Relaxed structures: HfPt9Zn2

In HfPt9Zn2, one Pt atom in 18 (site 3 of 4) was replaced by Ni, Pd or Au. All runs used one cell of 24 atoms, in which the atoms and the lattice relaxed.

HfPt9Zn2 (P4/mmm), relaxed in r2SCAN (our DFT code):
{"group": "P4/mmm", "cell": {"a": 3.948, "c": 11.707}, "sites": [["Hf", "1a", 0, 0, 0], ["Pt", "1c", 0.5, 0.5, 0], ["Pt", "2e", 0, 0.5, 0.5], ["Pt", "2h", 0.5, 0.5, 0.3356], ["Pt", "4i", 0, 0.5, 0.1712], ["Zn", "2g", 0, 0, 0.3405]]}

HfPt9Zn2 (P4/mmm), relaxed in PBEsol (our DFT code):
{"group": "P4/mmm", "cell": {"a": 3.925, "c": 11.651}, "sites": [["Hf", "1a", 0, 0, 0], ["Pt", "1c", 0.5, 0.5, 0], ["Pt", "2e", 0, 0.5, 0.5], ["Pt", "2h", 0.5, 0.5, 0.3356], ["Pt", "4i", 0, 0.5, 0.1711], ["Zn", "2g", 0, 0, 0.3402]]}

HfPt9Zn2 (P4/mmm), relaxed in vdW-DF2 (VASP):
{"group": "P4/mmm", "cell": {"a": 4.114, "c": 12.181}, "sites": [["Hf", "1a", 0, 0, 0], ["Pt", "1c", 0.5, 0.5, 0], ["Pt", "2e", 0, 0.5, 0.5], ["Pt", "2h", 0.5, 0.5, 0.3338], ["Pt", "4i", 0, 0.5, 0.1682], ["Zn", "2g", 0, 0, 0.341]]}

HfPt9Zn2 (P4/mmm), relaxed in r2SCAN+rVV10 (our DFT code):
{"group": "P4/mmm", "cell": {"a": 3.932, "c": 11.664}, "sites": [["Hf", "1a", 0, 0, 0], ["Pt", "1c", 0.5, 0.5, 0], ["Pt", "2e", 0, 0.5, 0.5], ["Pt", "2h", 0.5, 0.5, 0.3357], ["Pt", "4i", 0, 0.5, 0.1713], ["Zn", "2g", 0, 0, 0.3403]]}

HfPt9Zn2 (P4/mmm), relaxed in HSE06 (our DFT code):
{"group": "P4/mmm", "cell": {"a": 3.945, "c": 11.676}, "sites": [["Hf", "1a", 0, 0, 0], ["Pt", "1c", 0.5, 0.5, 0], ["Pt", "2e", 0, 0.5, 0.5], ["Pt", "2h", 0.5, 0.5, 0.3359], ["Pt", "4i", 0, 0.5, 0.1712], ["Zn", "2g", 0, 0, 0.3401]]}

Ni substituting for Pt (site 3 of 4) in HfPt9Zn2 (P4/mmm), 1 in 18, relaxed in r2SCAN (our DFT code):
{"group": "I4mm", "cell": {"a": 5.585, "c": 23.107}, "sites": [["Hf", "4b", 0, 0.5, 0.0011], ["Ni", "2a", 0, 0, 0.1679], ["Pt", "2a", 0, 0, 0.0013], ["Pt", "2a", 0, 0, 0.3315], ["Pt", "2a", 0, 0, 0.5008], ["Pt", "2a", 0, 0, 0.668], ["Pt", "2a", 0, 0, 0.831], ["Pt", "8c", 0.2466, 0.2466, 0.2475], ["Pt", "8c", 0.2474, 0.2474, 0.0882], ["Pt", "8c", 0.2496, 0.2496, 0.9144], ["Zn", "4b", 0, 0.5, 0.1698], ["Zn", "4b", 0, 0.5, 0.3286]]}

Ni substituting for Pt (site 3 of 4) in HfPt9Zn2 (P4/mmm), 1 in 18, relaxed in PBEsol (our DFT code):
{"group": "I4mm", "cell": {"a": 5.553, "c": 23.006}, "sites": [["Hf", "4b", 0, 0.5, 0.0011], ["Ni", "2a", 0, 0, 0.1679], ["Pt", "2a", 0, 0, 0.0012], ["Pt", "2a", 0, 0, 0.3315], ["Pt", "2a", 0, 0, 0.5008], ["Pt", "2a", 0, 0, 0.6681], ["Pt", "2a", 0, 0, 0.831], ["Pt", "8c", 0.2467, 0.2467, 0.2477], ["Pt", "8c", 0.2475, 0.2475, 0.088], ["Pt", "8c", 0.2496, 0.2496, 0.9144], ["Zn", "4b", 0, 0.5, 0.1697], ["Zn", "4b", 0, 0.5, 0.3288]]}

Ni substituting for Pt (site 3 of 4) in HfPt9Zn2 (P4/mmm), 1 in 18, relaxed in vdW-DF2 (VASP):
{"group": "I4mm", "cell": {"a": 5.821, "c": 24.031}, "sites": [["Hf", "4b", 0, 0.5, 0.0011], ["Ni", "2a", 0, 0, 0.1671], ["Pt", "2a", 0, 0, 0.0013], ["Pt", "2a", 0, 0, 0.3324], ["Pt", "2a", 0, 0, 0.501], ["Pt", "2a", 0, 0, 0.6672], ["Pt", "2a", 0, 0, 0.832], ["Pt", "8c", 0.2463, 0.2463, 0.2473], ["Pt", "8c", 0.2472, 0.2472, 0.0869], ["Pt", "8c", 0.2497, 0.2497, 0.916], ["Zn", "4b", 0, 0.5, 0.1698], ["Zn", "4b", 0, 0.5, 0.3282]]}

Ni substituting for Pt (site 3 of 4) in HfPt9Zn2 (P4/mmm), 1 in 18, relaxed in r2SCAN+rVV10 (our DFT code):
{"group": "I4mm", "cell": {"a": 5.564, "c": 23.017}, "sites": [["Hf", "4b", 0, 0.5, 0.0011], ["Ni", "2a", 0, 0, 0.1679], ["Pt", "2a", 0, 0, 0.0012], ["Pt", "2a", 0, 0, 0.3314], ["Pt", "2a", 0, 0, 0.5009], ["Pt", "2a", 0, 0, 0.6681], ["Pt", "2a", 0, 0, 0.831], ["Pt", "8c", 0.2466, 0.2466, 0.2475], ["Pt", "8c", 0.2473, 0.2473, 0.0882], ["Pt", "8c", 0.2496, 0.2496, 0.9143], ["Zn", "4b", 0, 0.5, 0.1697], ["Zn", "4b", 0, 0.5, 0.3286]]}

Ni substituting for Pt (site 3 of 4) in HfPt9Zn2 (P4/mmm), 1 in 18, relaxed in HSE06 (our DFT code):
{"group": "I4mm", "cell": {"a": 5.58, "c": 23.075}, "sites": [["Hf", "4b", 0, 0.5, 0.001], ["Ni", "2a", 0, 0, 0.1681], ["Pt", "2a", 0, 0, 0.0012], ["Pt", "2a", 0, 0, 0.3313], ["Pt", "2a", 0, 0, 0.5006], ["Pt", "2a", 0, 0, 0.6682], ["Pt", "2a", 0, 0, 0.8309], ["Pt", "8c", 0.2468, 0.2468, 0.2478], ["Pt", "8c", 0.2476, 0.2476, 0.088], ["Pt", "8c", 0.2495, 0.2495, 0.9144], ["Zn", "4b", 0, 0.5, 0.1697], ["Zn", "4b", 0, 0.5, 0.3289]]}

Pd substituting for Pt (site 3 of 4) in HfPt9Zn2 (P4/mmm), 1 in 18, relaxed in r2SCAN (our DFT code):
{"group": "I4mm", "cell": {"a": 5.582, "c": 23.402}, "sites": [["Hf", "4b", 0, 0.5, 0.0003], ["Pd", "2a", 0, 0, 0.1678], ["Pt", "2a", 0, 0, 0.0004], ["Pt", "2a", 0, 0, 0.3321], ["Pt", "2a", 0, 0, 0.4994], ["Pt", "2a", 0, 0, 0.6678], ["Pt", "2a", 0, 0, 0.8325], ["Pt", "8c", 0.2498, 0.2498, 0.9143], ["Pt", "8c", 0.2498, 0.2498, 0.2501], ["Pt", "8c", 0.2498, 0.2498, 0.5855], ["Zn", "4b", 0, 0.5, 0.1702], ["Zn", "4b", 0, 0.5, 0.3296]]}

Pd substituting for Pt (site 3 of 4) in HfPt9Zn2 (P4/mmm), 1 in 18, relaxed in PBEsol (our DFT code):
{"group": "I4mm", "cell": {"a": 5.551, "c": 23.274}, "sites": [["Hf", "4b", 0, 0.5, 0.0003], ["Pd", "2a", 0, 0, 0.1678], ["Pt", "2a", 0, 0, 0.0004], ["Pt", "2a", 0, 0, 0.3321], ["Pt", "2a", 0, 0, 0.4995], ["Pt", "2a", 0, 0, 0.6679], ["Pt", "2a", 0, 0, 0.8324], ["Pt", "8c", 0.2498, 0.2498, 0.25], ["Pt", "8c", 0.2498, 0.2498, 0.9144], ["Pt", "8c", 0.2499, 0.2499, 0.5856], ["Zn", "4b", 0, 0.5, 0.17], ["Zn", "4b", 0, 0.5, 0.3298]]}

Pd substituting for Pt (site 3 of 4) in HfPt9Zn2 (P4/mmm), 1 in 18, relaxed in vdW-DF2 (VASP):
{"group": "I4mm", "cell": {"a": 5.817, "c": 24.362}, "sites": [["Hf", "4b", 0, 0.5, 0.0003], ["Pd", "2a", 0, 0, 0.1668], ["Pt", "2a", 0, 0, 0.0003], ["Pt", "2a", 0, 0, 0.333], ["Pt", "2a", 0, 0, 0.4994], ["Pt", "2a", 0, 0, 0.6668], ["Pt", "2a", 0, 0, 0.8336], ["Pt", "8c", 0.2498, 0.2498, 0.9158], ["Pt", "8c", 0.2498, 0.2498, 0.2501], ["Pt", "8c", 0.2499, 0.2499, 0.584], ["Zn", "4b", 0, 0.5, 0.1706], ["Zn", "4b", 0, 0.5, 0.3293]]}

Pd substituting for Pt (site 3 of 4) in HfPt9Zn2 (P4/mmm), 1 in 18, relaxed in r2SCAN+rVV10 (our DFT code):
{"group": "I4mm", "cell": {"a": 5.561, "c": 23.307}, "sites": [["Hf", "4b", 0, 0.5, 0.0003], ["Pd", "2a", 0, 0, 0.1678], ["Pt", "2a", 0, 0, 0.0004], ["Pt", "2a", 0, 0, 0.3321], ["Pt", "2a", 0, 0, 0.4995], ["Pt", "2a", 0, 0, 0.6679], ["Pt", "2a", 0, 0, 0.8324], ["Pt", "8c", 0.2498, 0.2498, 0.9143], ["Pt", "8c", 0.2498, 0.2498, 0.25], ["Pt", "8c", 0.2499, 0.2499, 0.5856], ["Zn", "4b", 0, 0.5, 0.1702], ["Zn", "4b", 0, 0.5, 0.3297]]}

Pd substituting for Pt (site 3 of 4) in HfPt9Zn2 (P4/mmm), 1 in 18, relaxed in HSE06 (our DFT code):
{"group": "I4mm", "cell": {"a": 5.579, "c": 23.349}, "sites": [["Hf", "4b", 0, 0.5, 0.0003], ["Pd", "2a", 0, 0, 0.168], ["Pt", "2a", 0, 0, 0.0003], ["Pt", "2a", 0, 0, 0.332], ["Pt", "2a", 0, 0, 0.4992], ["Pt", "2a", 0, 0, 0.6681], ["Pt", "2a", 0, 0, 0.8325], ["Pt", "8c", 0.2497, 0.2497, 0.5854], ["Pt", "8c", 0.2497, 0.2497, 0.9142], ["Pt", "8c", 0.2499, 0.2499, 0.2503], ["Zn", "4b", 0, 0.5, 0.17], ["Zn", "4b", 0, 0.5, 0.3299]]}

Au substituting for Pt (site 3 of 4) in HfPt9Zn2 (P4/mmm), 1 in 18, relaxed in r2SCAN (our DFT code):
{"group": "I4mm", "cell": {"a": 5.601, "c": 23.407}, "sites": [["Au", "2a", 0, 0, 0.1677], ["Hf", "4b", 0, 0.5, 0.4998], ["Pt", "2a", 0, 0, 0], ["Pt", "2a", 0, 0, 0.3324], ["Pt", "2a", 0, 0, 0.4989], ["Pt", "2a", 0, 0, 0.6679], ["Pt", "2a", 0, 0, 0.8329], ["Pt", "8c", 0.2488, 0.2488, 0.5845], ["Pt", "8c", 0.2492, 0.2492, 0.751], ["Pt", "8c", 0.2497, 0.2497, 0.9142], ["Zn", "4b", 0, 0.5, 0.1708], ["Zn", "4b", 0, 0.5, 0.33]]}

Au substituting for Pt (site 3 of 4) in HfPt9Zn2 (P4/mmm), 1 in 18, relaxed in PBEsol (our DFT code):
{"group": "I4mm", "cell": {"a": 5.569, "c": 23.284}, "sites": [["Au", "2a", 0, 0, 0.1677], ["Hf", "4b", 0, 0.5, 0.4998], ["Pt", "2a", 0, 0, 0.0001], ["Pt", "2a", 0, 0, 0.3323], ["Pt", "2a", 0, 0, 0.499], ["Pt", "2a", 0, 0, 0.6679], ["Pt", "2a", 0, 0, 0.8328], ["Pt", "8c", 0.2488, 0.2488, 0.5846], ["Pt", "8c", 0.2492, 0.2492, 0.751], ["Pt", "8c", 0.2497, 0.2497, 0.9142], ["Zn", "4b", 0, 0.5, 0.1705], ["Zn", "4b", 0, 0.5, 0.3302]]}

Au substituting for Pt (site 3 of 4) in HfPt9Zn2 (P4/mmm), 1 in 18, relaxed in vdW-DF2 (VASP):
{"group": "I4mm", "cell": {"a": 5.837, "c": 24.392}, "sites": [["Au", "2a", 0, 0, 0.1667], ["Hf", "4b", 0, 0.5, 0.4997], ["Pt", "2a", 0, 0, 0.3334], ["Pt", "2a", 0, 0, 0.4987], ["Pt", "2a", 0, 0, 0.6668], ["Pt", "2a", 0, 0, 0.8341], ["Pt", "2a", 0, 0, 0.9998], ["Pt", "8c", 0.2487, 0.2487, 0.5827], ["Pt", "8c", 0.249, 0.249, 0.7513], ["Pt", "8c", 0.2497, 0.2497, 0.9157], ["Zn", "4b", 0, 0.5, 0.1714], ["Zn", "4b", 0, 0.5, 0.3298]]}

Au substituting for Pt (site 3 of 4) in HfPt9Zn2 (P4/mmm), 1 in 18, relaxed in r2SCAN+rVV10 (our DFT code):
{"group": "I4mm", "cell": {"a": 5.579, "c": 23.317}, "sites": [["Au", "2a", 0, 0, 0.1678], ["Hf", "4b", 0, 0.5, 0.4998], ["Pt", "2a", 0, 0, 0], ["Pt", "2a", 0, 0, 0.3323], ["Pt", "2a", 0, 0, 0.4989], ["Pt", "2a", 0, 0, 0.6679], ["Pt", "2a", 0, 0, 0.8328], ["Pt", "8c", 0.2488, 0.2488, 0.5846], ["Pt", "8c", 0.2492, 0.2492, 0.751], ["Pt", "8c", 0.2497, 0.2497, 0.9141], ["Zn", "4b", 0, 0.5, 0.1706], ["Zn", "4b", 0, 0.5, 0.3301]]}

Au substituting for Pt (site 3 of 4) in HfPt9Zn2 (P4/mmm), 1 in 18, relaxed in HSE06 (our DFT code):
{"group": "I4mm", "cell": {"a": 5.596, "c": 23.373}, "sites": [["Au", "2a", 0, 0, 0.1678], ["Hf", "4b", 0, 0.5, 0.4998], ["Pt", "2a", 0, 0, 0.3325], ["Pt", "2a", 0, 0, 0.4986], ["Pt", "2a", 0, 0, 0.6681], ["Pt", "2a", 0, 0, 0.8329], ["Pt", "2a", 0, 0, 0.9999], ["Pt", "8c", 0.2487, 0.2487, 0.5843], ["Pt", "8c", 0.2492, 0.2492, 0.7513], ["Pt", "8c", 0.2496, 0.2496, 0.9141], ["Zn", "4b", 0, 0.5, 0.1705], ["Zn", "4b", 0, 0.5, 0.3303]]}
